Monoclinic La3Y3P2As4 from first principles

La3Y3P2As4 was modelled from La3PAs2 (Immm) by replacing 50% of the La by Y in an ordered pattern.

How was it computed?
We optimised the atoms and lattice with plane-wave r2SCAN in VASP, keeping the symmetry. For comparison we relaxed it with PBEsol (VASP) and the machine-learned potential PET-OMat-S.

Computing times, on virtual CPUs of a shared Intel Xeon server
Method | k-points | One run
r2SCAN (VASP) | 5×4×5 | 12 min on 16 CPUs
PBEsol (VASP) | 5×4×5 | 3.4 min on 6 CPUs
r2SCAN-L (VASP) | 5×4×5 | 23 min on 4 CPUs
HSE06 (VASP) | 6×4×6 | 54 min on 16 CPUs
PET-OMat-S | n/a | under 1 s on 1 CPU
One run is the wall time to compute the 12-atom cell from scratch, at fixed geometry with those k-points, plus any analysis of its bands, orbitals and charges, which differs between methods. HSE06 (VASP) takes its exact exchange from every second k-point along each axis.

The formation energy's elemental references include orthorhombic P. The density of states is a broadened average over interpolated bands, and can be 20% or more from the value at the Fermi level itself.

Where are the atoms?
Monoclinic, C2 (No. 5), with a = 7.314 Å, b = 12.659 Å, c = 7.313 Å, β = 109.6°
P 4c (0.256, 0.4963, 0.255)
As 4c (0.244, 0.1747, 0.254), 4c (0.245, 0.3291, 0.746)
La 2a (0, 0.9992, 0), 2b (0, 0.5015, 1/2), 2a (0, 0.6622, 0)
Y 2b (0, 0.8371, 1/2), 2a (0, 0.3372, 0), 2b (0, 0.1626, 1/2)

What is known of its stability?
At 0 K, PET-OMat-S finds no imaginary vibration at the zone centre. Its r2SCAN energy of mixing from La3PAs2 and Y3PAs2 in the Immm structure is +25 meV/atom.

What does the calculation predict?
Formation energy (eV/atom): r2SCAN gives −1.826, PBEsol gives −1.557, PET-OMat-S gives −1.558
Volume per atom (Å³): r2SCAN gives 26.59, PBEsol gives 25.51, PET-OMat-S gives 26.53
Bulk modulus (GPa): PET-OMat-S gives 70
Density of states within 0.4 eV of E_F (states/eV per atom): r2SCAN gives 0.08, PBEsol gives 0.16

It has no band gap in r2SCAN, and the states at the Fermi level are mainly As p, Y d and La d. It has none in HSE06 either.